Computed properties of Cs4InF5 (I4)

Cs4InF5 was built from Rb4TlF5 (I4) by replacing Rb by Cs, then replacing Tl by In.

r2SCAN: meta-GGA DFT (our DFT code), gave the structure
HSE06: hybrid DFT (our DFT code), at the r2SCAN geometry
PBEsol: plane-wave DFT (our DFT code), relaxed for itself

Computing times, on virtual CPUs of a shared AMD EPYC server
Method | k-points | One run
r2SCAN (our DFT code) | 5×5×5 | 58 s on 1 CPU
PBEsol (our DFT code) | 5×5×5 | 35 s on 1 CPU
SCAN (GPAW) | 5×5×5 | not given
r2SCAN-L (VASP) | 5×5×5 | not given
DD-PBE0 (our DFT code) | 3×3×3 | 74 s on 1 CPU
HSE06 (our DFT code) | 3×3×3 | 66 s on 1 CPU
One run is the wall time to compute the 10-atom cell from scratch, at fixed geometry with those k-points, plus any analysis of its bands, orbitals and charges, which differs between methods. One run of DD-PBE0 (our DFT code) leaves out the run for its permittivity. Semilocal runs correct the energies, forces and stresses of HSE06 (our DFT code) for a coarse k-mesh, and a single run's time leaves them out.

A machine-learned potential finds that this structure, once disturbed, distorts and gains at least 9 meV per atom. The HSE06 k-mesh is coarse, which can put its gap about 0.05 eV off.

The crystal is tetragonal (I4). Its primitive cell in extended XYZ format, in Å:
10
Lattice="-4.5759 4.5759 3.0535 4.5759 -4.5759 3.0535 4.5759 4.5759 -3.0535" pbc="T T T"
F 0 0 5.053
F 2.582 0.826 3.186
F 5.402 1.994 0.133
F 1.994 3.749 0.133
F -0.826 2.582 3.186
Cs 2.691 0.893 0.069
Cs 0.893 6.461 0.069
Cs 1.885 3.683 3.122
Cs 3.683 -1.885 3.122
In 0 0 2.907

Cs has 6 F at 2.93 to 3.12 Å; In has 5 F at 2.15 to 2.72 Å.

Band gap (eV): r2SCAN gives 3.95, HSE06 gives 4.54, PBEsol gives 3.59
Formation energy (eV/atom): r2SCAN gives −2.643, PBEsol gives −2.442
Volume per atom (Å³): r2SCAN gives 25.57, PBEsol gives 24.96
Harmonic-mean electron mass (m_e): r2SCAN gives 0.953, HSE06 gives 0.908, PBEsol gives 1.016
Harmonic-mean hole mass (m_e): r2SCAN gives 2.68, HSE06 gives 2.54, PBEsol gives 2.35
Long-wavelength refractive index: r2SCAN gives 1.63, PBEsol gives 1.68

In r2SCAN the gap is indirect; the valence edge is mainly In s and F p. The hybrid DD-PBE0 in our DFT code disagrees on the band gap, giving 6.11 eV.

At 0 K, r2SCAN finds it unstable, with imaginary vibration at the zone centre (down to 75i cm⁻¹).